Relaxed structures: BaMgIn2Ge

In BaMgIn2Ge, every Mg atom was replaced by Al, Zn or Ag. Each began in the structure of BaMgIn2Ge, and the atoms and the lattice relaxed within its symmetry.

BaMgIn2Ge (Imm2), relaxed in optB86b-vdW (VASP):
{"group": "Imm2", "cell": {"a": 4.76, "b": 4.767, "c": 12.031}, "sites": [["Ba", "2a", 0, 0, 0.0003], ["Ge", "2a", 0, 0, 0.3903], ["In", "2a", 0, 0, 0.6179], ["In", "2b", 0, 0.5, 0.2567], ["Mg", "2b", 0, 0.5, 0.7613]]}

BaMgIn2Ge (Imm2), relaxed in HSE12s (our DFT code):
{"group": "Imm2", "cell": {"a": 4.809, "b": 4.815, "c": 11.914}, "sites": [["Ba", "2a", 0, 0, 0.9997], ["Ge", "2a", 0, 0, 0.3901], ["In", "2a", 0, 0, 0.6189], ["In", "2b", 0, 0.5, 0.2563], ["Mg", "2b", 0, 0.5, 0.7615]]}

BaMgIn2Ge (Imm2), relaxed in HSE06 (our DFT code):
{"group": "Imm2", "cell": {"a": 4.806, "b": 4.815, "c": 11.909}, "sites": [["Ba", "2a", 0, 0, 0.9997], ["Ge", "2a", 0, 0, 0.3902], ["In", "2a", 0, 0, 0.619], ["In", "2b", 0, 0.5, 0.2563], ["Mg", "2b", 0, 0.5, 0.7612]]}

BaAlIn2Ge (Imm2), relaxed in HSE12s (our DFT code):
{"group": "Imm2", "cell": {"a": 4.872, "b": 4.961, "c": 11.111}, "sites": [["Al", "2b", 0, 0.5, 0.7604], ["Ba", "2a", 0, 0, 0.0022], ["Ge", "2a", 0, 0, 0.3787], ["In", "2a", 0, 0, 0.6243], ["In", "2b", 0, 0.5, 0.2609]]}

BaAlIn2Ge (Imm2), relaxed in HSE06 (our DFT code):
{"group": "Imm2", "cell": {"a": 4.869, "b": 4.964, "c": 11.102}, "sites": [["Al", "2b", 0, 0.5, 0.7601], ["Ba", "2a", 0, 0, 0.0022], ["Ge", "2a", 0, 0, 0.3787], ["In", "2a", 0, 0, 0.6244], ["In", "2b", 0, 0.5, 0.2611]]}

BaZnIn2Ge (Imm2), relaxed in HSE12s (our DFT code):
{"group": "Imm2", "cell": {"a": 4.729, "b": 4.859, "c": 11.481}, "sites": [["Ba", "2a", 0, 0, 0.0004], ["Ge", "2a", 0, 0, 0.6125], ["In", "2a", 0, 0, 0.3761], ["In", "2b", 0, 0.5, 0.2427], ["Zn", "2b", 0, 0.5, 0.7418]]}

BaZnIn2Ge (Imm2), relaxed in HSE06 (our DFT code):
{"group": "Imm2", "cell": {"a": 4.719, "b": 4.861, "c": 11.464}, "sites": [["Ba", "2a", 0, 0, 0.0004], ["Ge", "2a", 0, 0, 0.6124], ["In", "2a", 0, 0, 0.3757], ["In", "2b", 0, 0.5, 0.243], ["Zn", "2b", 0, 0.5, 0.742]]}

BaAgIn2Ge (Imm2), relaxed in optB86b-vdW (VASP):
{"group": "Imm2", "cell": {"a": 4.563, "b": 4.796, "c": 11.903}, "sites": [["Ag", "2b", 0, 0.5, 0.7351], ["Ba", "2a", 0, 0, 0.0028], ["Ge", "2a", 0, 0, 0.6103], ["In", "2a", 0, 0, 0.3804], ["In", "2b", 0, 0.5, 0.2449]]}

BaAgIn2Ge (Imm2), relaxed in HSE12s (our DFT code):
{"group": "Imm2", "cell": {"a": 4.583, "b": 4.844, "c": 11.934}, "sites": [["Ag", "2b", 0, 0.5, 0.7353], ["Ba", "2a", 0, 0, 0.0028], ["Ge", "2a", 0, 0, 0.61], ["In", "2a", 0, 0, 0.3811], ["In", "2b", 0, 0.5, 0.2444]]}

BaAgIn2Ge (Imm2), relaxed in HSE06 (our DFT code):
{"group": "Imm2", "cell": {"a": 4.582, "b": 4.833, "c": 11.925}, "sites": [["Ag", "2b", 0, 0.5, 0.7353], ["Ba", "2a", 0, 0, 0.0026], ["Ge", "2a", 0, 0, 0.6101], ["In", "2a", 0, 0, 0.381], ["In", "2b", 0, 0.5, 0.2445]]}

BaAgIn2Ge (Imm2), held on the lattice of BaMgIn2Ge, relaxed in PBEsol (our DFT code):
{"group": "Imm2", "cell": {"a": 4.726, "b": 4.739, "c": 11.927}, "sites": [["Ag", "2b", 0, 0.5, 0.737], ["Ba", "2a", 0, 0, 0.0025], ["Ge", "2a", 0, 0, 0.6116], ["In", "2a", 0, 0, 0.3798], ["In", "2b", 0, 0.5, 0.2426]]}

BaAgIn2Ge (Imm2), held on the lattice of BaMgIn2Ge, relaxed in HSE12s (our DFT code):
{"group": "Imm2", "cell": {"a": 4.811, "b": 4.814, "c": 11.913}, "sites": [["Ag", "2b", 0, 0.5, 0.7621], ["Ba", "2a", 0, 0, 0.9981], ["Ge", "2a", 0, 0, 0.3892], ["In", "2a", 0, 0, 0.6195], ["In", "2b", 0, 0.5, 0.2576]]}

BaAgIn2Ge (Imm2), held on the lattice of BaMgIn2Ge, relaxed in HSE06 (our DFT code):
{"group": "Imm2", "cell": {"a": 4.807, "b": 4.815, "c": 11.908}, "sites": [["Ag", "2b", 0, 0.5, 0.762], ["Ba", "2a", 0, 0, 0.9984], ["Ge", "2a", 0, 0, 0.389], ["In", "2a", 0, 0, 0.6196], ["In", "2b", 0, 0.5, 0.2575]]}
